Relaxed structures: RuNiAl2

Biaxial strain was applied to RuNiAl2 in the (110) plane. Positive strain is tensile. The atoms and the rest of the lattice relaxed, so that the only stress is the imposed one.

RuNiAl2 (P4/mmm), -2% biaxial strain in the (110) plane, relaxed in PBEsol (VASP):
{"group": "Cmmm", "cell": {"a": 4.118, "b": 4.253, "c": 5.563}, "sites": [["Al", "4k", 0, 0, 0.2519], ["Ni", "2c", 0, 0.5, 0.5], ["Ru", "2b", 0, 0.5, 0]]}
